Relaxed structures: MgB2

A uniaxial stress strained MgB2 along [1-100]. Positive strain is tensile. The atoms and the rest of the lattice relaxed, so that the only stress is the imposed one.

MgB2 (P6/mmm), +1.5% uniaxial strain along [1-100], relaxed in PBE (VASP):
{"group": "Cmmm", "cell": {"a": 3.068, "b": 5.408, "c": 3.51}, "sites": [["B", "4j", 0, 0.3346, 0.5], ["Mg", "2a", 0, 0, 0]]}

MgB2 (P6/mmm), +3% uniaxial strain along [1-100], relaxed in PBE (VASP):
{"group": "Cmmm", "cell": {"a": 3.059, "b": 5.488, "c": 3.509}, "sites": [["B", "4j", 0, 0.3355, 0.5], ["Mg", "2a", 0, 0, 0]]}

MgB2 (P6/mmm), +4.5% uniaxial strain along [1-100], relaxed in PBE (VASP):
{"group": "Cmmm", "cell": {"a": 3.053, "b": 5.568, "c": 3.508}, "sites": [["B", "4j", 0, 0.3358, 0.5], ["Mg", "2a", 0, 0, 0]]}

MgB2 (P6/mmm), +4.5% uniaxial strain along [1-100], other dimensions held, relaxed in PBE (VASP):
{"group": "Cmmm", "cell": {"a": 3.076, "b": 5.568, "c": 3.514}, "sites": [["B", "4j", 0, 0.3354, 0.5], ["Mg", "2a", 0, 0, 0]]}
